Cd2Au2O5 (P-3m1)

The starting structure is that of Ge2Sb2Te5 (P-3m1), with Te replaced by O and Sb replaced by Au and Ge replaced by Cd.

How was it computed?
We optimised the atoms and lattice with plane-wave PBE+D3(BJ) in VASP, keeping the symmetry.

Computing times, on virtual CPUs of a shared server
Method | k-points | One run
PBE+D3(BJ) (VASP) | 10×10×3 | 5.5 min on 1 CPU
One run is the wall time to compute the 9-atom cell from scratch, at fixed geometry with those k-points, plus any analysis of its bands, orbitals and charges, which differs between methods.

A machine-learned potential finds that this structure, once disturbed, distorts and gains at least 197 meV per atom. The density of states is a broadened average over interpolated bands, and can be 20% or more from the value at the Fermi level itself.

Where are the atoms?
The crystal is trigonal (P-3m1). Its primitive cell in extended XYZ format, in Å:
9
Lattice="3.421 0 0 -1.7105 2.9627 0 0 0 11.5824" pbc="T T T"
O 0 0 0
O 1.711 0.988 8.894
O 0 1.975 2.688
O 0 1.975 6.868
O 1.711 0.988 4.714
Cd 0 1.975 10.243
Cd 1.711 0.988 1.34
Au 0 0 7.629
Au 0 0 3.953

What does the calculation predict?
Property | PBE+D3(BJ)
Formation energy (eV/atom) | −0.222
Volume per atom (Å³) | 13.04
Density of states at E_F (states/eV per atom) | 0.57

It has no band gap in PBE+D3(BJ), and the states at the Fermi level are mainly O p and Au d.